Relaxed structures: SnGeTe2

In SnGeTe2, every Te atom was replaced by S or Se. Each began in the structure of SnGeTe2, and the atoms and the lattice relaxed within its symmetry.

SnGeTe2 (R-3m), unstable to distortion according to a learned potential, relaxed in r2SCAN (VASP):
{"group": "R-3m", "cell": {"a": 4.357, "c": 42.893}, "sites": [["Ge", "6c", 0, 0, 0.1278], ["Sn", "6c", 0, 0, 0.3778], ["Te", "3a", 0, 0, 0], ["Te", "3b", 0, 0, 0.5], ["Te", "6c", 0, 0, 0.2444]]}

SnGeTe2 (R-3m), unstable to distortion according to a learned potential, relaxed in PBEsol (VASP):
{"group": "R-3m", "cell": {"a": 4.302, "c": 42.409}, "sites": [["Ge", "6c", 0, 0, 0.1279], ["Sn", "6c", 0, 0, 0.3779], ["Te", "3a", 0, 0, 0], ["Te", "3b", 0, 0, 0.5], ["Te", "6c", 0, 0, 0.244]]}

SnGeTe2 (R-3m), unstable to distortion according to a learned potential, relaxed in mBEEF (VASP):
{"group": "R-3m", "cell": {"a": 4.322, "c": 42.501}, "sites": [["Ge", "6c", 0, 0, 0.1273], ["Sn", "6c", 0, 0, 0.378], ["Te", "3a", 0, 0, 0], ["Te", "3b", 0, 0, 0.5], ["Te", "6c", 0, 0, 0.2443]]}

SnGeTe2 (R-3m), unstable to distortion according to a learned potential, relaxed in LDA (SIESTA):
{"group": "R-3m", "cell": {"a": 4.306, "c": 42.378}, "sites": [["Ge", "6c", 0, 0, 0.1277], ["Sn", "6c", 0, 0, 0.3777], ["Te", "3a", 0, 0, 0], ["Te", "3b", 0, 0, 0.5], ["Te", "6c", 0, 0, 0.2446]]}

SnGeS2 (R-3m), unstable to distortion according to a learned potential, relaxed in r2SCAN (VASP):
{"group": "R-3m", "cell": {"a": 3.95, "c": 39.009}, "sites": [["Ge", "6c", 0, 0, 0.1282], ["S", "3a", 0, 0, 0], ["S", "3b", 0, 0, 0.5], ["S", "6c", 0, 0, 0.2439], ["Sn", "6c", 0, 0, 0.3782]]}

SnGeS2 (R-3m), unstable to distortion according to a learned potential, relaxed in PBEsol (VASP):
{"group": "R-3m", "cell": {"a": 3.904, "c": 38.645}, "sites": [["Ge", "6c", 0, 0, 0.1284], ["S", "3a", 0, 0, 0], ["S", "3b", 0, 0, 0.5], ["S", "6c", 0, 0, 0.2435], ["Sn", "6c", 0, 0, 0.3783]]}

SnGeS2 (R-3m), unstable to distortion according to a learned potential, relaxed in mBEEF (VASP):
{"group": "R-3m", "cell": {"a": 3.962, "c": 38.864}, "sites": [["Ge", "6c", 0, 0, 0.1276], ["S", "3a", 0, 0, 0], ["S", "3b", 0, 0, 0.5], ["S", "6c", 0, 0, 0.2443], ["Sn", "6c", 0, 0, 0.378]]}

SnGeS2 (R-3m), unstable to distortion according to a learned potential, relaxed in LDA (SIESTA):
{"group": "R-3m", "cell": {"a": 3.904, "c": 38.575}, "sites": [["Ge", "6c", 0, 0, 0.1282], ["S", "3a", 0, 0, 0], ["S", "3b", 0, 0, 0.5], ["S", "6c", 0, 0, 0.2437], ["Sn", "6c", 0, 0, 0.3782]]}

SnGeSe2 (R-3m), unstable to distortion according to a learned potential, relaxed in r2SCAN (VASP):
{"group": "R-3m", "cell": {"a": 4.107, "c": 40.456}, "sites": [["Ge", "6c", 0, 0, 0.128], ["Se", "3a", 0, 0, 0], ["Se", "3b", 0, 0, 0.5], ["Se", "6c", 0, 0, 0.2442], ["Sn", "6c", 0, 0, 0.378]]}

SnGeSe2 (R-3m), unstable to distortion according to a learned potential, relaxed in PBEsol (VASP):
{"group": "R-3m", "cell": {"a": 4.06, "c": 40.065}, "sites": [["Ge", "6c", 0, 0, 0.1281], ["Se", "3a", 0, 0, 0], ["Se", "3b", 0, 0, 0.5], ["Se", "6c", 0, 0, 0.2439], ["Sn", "6c", 0, 0, 0.3781]]}

SnGeSe2 (R-3m), unstable to distortion according to a learned potential, relaxed in LDA (SIESTA):
{"group": "R-3m", "cell": {"a": 4.076, "c": 40.087}, "sites": [["Ge", "6c", 0, 0, 0.1279], ["Se", "3a", 0, 0, 0], ["Se", "3b", 0, 0, 0.5], ["Se", "6c", 0, 0, 0.2442], ["Sn", "6c", 0, 0, 0.3779]]}
